Relaxed structures: RbLiI2

In RbLiI2, a fraction x of the Rb atoms was replaced by K. Every composition used one cell of 8 atoms with 2 of these sites, and the atoms and the lattice relaxed.

RbLiI2 (Cmcm), relaxed in PBEsol+D3 (GPAW):
{"group": "Cmcm", "cell": {"a": 4.652, "b": 15.91, "c": 8.075}, "sites": [["I", "4a", 0, 0, 0], ["I", "4c", 0, 0.2979, 0.25], ["Li", "4c", 0, 0.1132, 0.75], ["Rb", "4c", 0, 0.3769, 0.75]]}

RbLiI2 (Cmcm), relaxed in rSCAN (GPAW):
{"group": "Cmcm", "cell": {"a": 4.74, "b": 16.245, "c": 8.395}, "sites": [["I", "4a", 0, 0, 0], ["I", "4c", 0, 0.2978, 0.25], ["Li", "4c", 0, 0.1117, 0.75], ["Rb", "4c", 0, 0.3776, 0.75]]}

RbLiI2 (Cmcm), relaxed in LDA (SIESTA):
{"group": "Cmcm", "cell": {"a": 4.616, "b": 15.739, "c": 8.001}, "sites": [["I", "4a", 0, 0, 0], ["I", "4c", 0, 0.2925, 0.25], ["Li", "4c", 0, 0.1164, 0.75], ["Rb", "4c", 0, 0.3801, 0.75]]}

KRbLi2I4 (Amm2), relaxed in PBEsol (our DFT code):
{"group": "Amm2", "cell": {"a": 8.213, "b": 4.628, "c": 15.74}, "sites": [["I", "2a", 0, 0, 0.7094], ["I", "2b", 0.5, 0, 0.2949], ["I", "4c", 0.2454, 0, 0.9973], ["K", "2a", 0, 0, 0.3803], ["Li", "2a", 0, 0, 0.1156], ["Li", "2b", 0.5, 0, 0.8859], ["Rb", "2b", 0.5, 0, 0.6192]]}

KRbLi2I4 (Amm2), relaxed in PBEsol+D3 (GPAW):
{"group": "Amm2", "cell": {"a": 8.031, "b": 4.614, "c": 15.605}, "sites": [["I", "2a", 0, 0, 0.2948], ["I", "2b", 0.5, 0, 0.71], ["I", "4c", 0.2546, 0, 0.9972], ["K", "2b", 0.5, 0, 0.38], ["Li", "2a", 0, 0, 0.8843], ["Li", "2b", 0.5, 0, 0.1171], ["Rb", "2a", 0, 0, 0.6195]]}

KRbLi2I4 (Amm2), relaxed in rSCAN (GPAW):
{"group": "Amm2", "cell": {"a": 8.374, "b": 4.689, "c": 15.946}, "sites": [["I", "2a", 0, 0, 0.7097], ["I", "2b", 0.5, 0, 0.2949], ["I", "4c", 0.2453, 0, 0.9972], ["K", "2a", 0, 0, 0.3806], ["Li", "2a", 0, 0, 0.1153], ["Li", "2b", 0.5, 0, 0.8862], ["Rb", "2b", 0.5, 0, 0.619]]}

KRbLi2I4 (Amm2), relaxed in LDA (SIESTA):
{"group": "Amm2", "cell": {"a": 8.001, "b": 4.57, "c": 15.457}, "sites": [["I", "2a", 0, 0, 0.2896], ["I", "2b", 0.5, 0, 0.7154], ["I", "4c", 0.255, 0, 0.9969], ["K", "2b", 0.5, 0, 0.3832], ["Li", "2a", 0, 0, 0.8818], ["Li", "2b", 0.5, 0, 0.12], ["Rb", "2a", 0, 0, 0.6161]]}

KLiI2 (Cmcm), relaxed in r2SCAN (our DFT code):
{"group": "Cmcm", "cell": {"a": 4.637, "b": 15.666, "c": 8.327}, "sites": [["I", "4a", 0, 0, 0], ["I", "4c", 0, 0.2879, 0.75], ["K", "4c", 0, 0.3834, 0.25], ["Li", "4c", 0, 0.1171, 0.25]]}

KLiI2 (Cmcm), relaxed in PBEsol (our DFT code):
{"group": "Cmcm", "cell": {"a": 4.583, "b": 15.49, "c": 8.184}, "sites": [["I", "4a", 0, 0, 0], ["I", "4c", 0, 0.2875, 0.75], ["K", "4c", 0, 0.3835, 0.25], ["Li", "4c", 0, 0.1178, 0.25]]}

KLiI2 (Cmcm), relaxed in LDA (SIESTA):
{"group": "Cmcm", "cell": {"a": 4.521, "b": 15.196, "c": 7.979}, "sites": [["I", "4a", 0, 0, 0], ["I", "4c", 0, 0.2812, 0.75], ["K", "4c", 0, 0.387, 0.25], ["Li", "4c", 0, 0.1222, 0.25]]}
